Computed properties of Y2AsP (P4/mmm)

Y2AsP was built from Y2AsSb (P4/mmm) by replacing Sb by P.

How was it computed?
We optimised the atoms and lattice with plane-wave r2SCAN in VASP, keeping the symmetry. We then ran RPA@r2SCAN (VASP) on the result. For comparison we relaxed it with PBEsol (VASP) and the machine-learned potential SevenNet-0.

Computing times, on virtual CPUs of a shared Intel Xeon server
Method | k-points | One run
r2SCAN (VASP) | 9×9×6 | not given
r2SCAN (GPAW) | 9×9×6 | 2.3 min on 2 CPUs
PBEsol (VASP) | 9×9×6 | not given
r2SCAN+rVV10 (VASP) | 9×9×6 | not given
MS-B86bl (VASP) | 9×9×6 | not given
HSE06 (VASP) | 8×8×6 | not given
sX-LDA (VASP) | 8×8×6 | not given
RPA@r2SCAN (VASP) | n/a | not given
SevenNet-0 | n/a | under 1 s on 1 CPU
One run is the wall time to compute the 4-atom cell from scratch, at fixed geometry with those k-points, plus any analysis of its bands, orbitals and charges, which differs between methods. HSE06 (VASP) takes its exact exchange from every second k-point along each axis. sX-LDA (VASP) takes its exact exchange from every second k-point along each axis. The RPA's time for a cell covers about twenty starts of its program, on the primitive cell and several k-meshes, which count as one run.

The formation energy's elemental references include orthorhombic P. The RPA's numerical error is about 5 meV per atom in a crystal with a clear gap and 15 in one without, or at times three times that, so it doesn't resolve smaller differences. The density of states is a broadened average over interpolated bands, and can be 20% or more from the value at the Fermi level itself.

What does the calculation predict?
Property | Method and value
Formation energy (eV/atom) | r2SCAN gives −1.857, PBEsol gives −1.623, RPA@r2SCAN gives −1.784, SevenNet-0 gives −1.568
Volume per atom (Å³) | r2SCAN gives 23.81, PBEsol gives 22.87, SevenNet-0 gives 24.04
Bulk modulus (GPa) | SevenNet-0 gives 78
Density of states at E_F (states/eV per atom) | r2SCAN gives 0.06, PBEsol gives 0.10

It has no band gap in r2SCAN, and the states at the Fermi level are mainly Y d and As p. It has none in HSE06 or sX-LDA either.

What is known of its stability?
At 0 K, SevenNet-0 finds no imaginary vibration in a supercell of 32 atoms.

Where are the atoms?
The crystal is tetragonal (P4/mmm). Its primitive cell in POSCAR format:
Y2AsP
1.0
4.0685 0 0
0 4.0685 0
0 0 5.7537
As Y P
1 2 1
Direct
0.5 0.5 0
0 0 0
0.5 0.5 0.5
0 0 0.5